Computed properties of Mg2ZnCdSi4N8 (P1)

This crystal was built from MgZnSi2N4 (Pc; itself made from MgSiN2 by substitution) by replacing 50% of the Zn by Cd in an ordered pattern.

Method
The geometry is from PBEsol (420 eV cutoff). Single-point runs followed with the hybrid PBE0. Values from the machine-learned potential MACE-MPA-0 follow a separate relaxation.

Computing times, on virtual CPUs of a shared Intel Xeon (Granite Rapids) server
Method | k-points | One run
PBEsol | 6×5×4 | 2.7 min on 1 CPU
r2SCAN | 6×5×4 | 81 s on 1 CPU
PBE0 | 4×3×2 | 4 min on 2 CPUs
MACE-MPA-0 | n/a | under 1 s on 1 CPU
One run is the wall time to compute the 16-atom cell from scratch, at fixed geometry with those k-points, plus any analysis of its bands, orbitals and charges, which differs between methods.

Structure
The crystal is triclinic (P1). Its primitive cell in POSCAR format:
Mg2ZnCdSi4N8
1.0
5.0766 0.0083 0.0036
0.0087 5.2922 0.0054
-5.0719 -0.0017 6.4554
N Mg Si Cd Zn
8 2 4 1 1
Direct
0.5726 0.1332 0.1672
0.7784 0.3596 0.8456
0.557 0.8594 0.652
0.7424 0.6367 0.3429
0.9252 0.1903 0.5851
0.2441 0.7218 0.9038
0.9407 0.7974 0.0982
0.2486 0.309 0.4066
0.1223 0.1649 0.1285
0.1085 0.8306 0.6183
0.8753 0.6837 0.8743
0.6257 0.8189 0.128
0.8736 0.3212 0.3751
0.6231 0.1798 0.6223
0.3753 0.3287 0.8769
0.3712 0.6648 0.3752

Properties
Property | Method and value
Band gap (eV) | PBEsol gives 2.73, PBE0 gives 4.82
Formation energy (eV/atom) | PBEsol gives −1.023, MACE-MPA-0 gives −0.975
Volume per atom (Å³) | PBEsol gives 10.85, MACE-MPA-0 gives 11.17
Mean static permittivity | PBEsol gives 9.6

In PBEsol the gap is indirect; the valence edge is mainly N p.

Stability
At 0 K, PBEsol finds no imaginary vibration at the zone centre. Its PBEsol energy of mixing from MgZnSi2N4 and MgCdSi2N4 in the Pc structure is +7 meV/atom.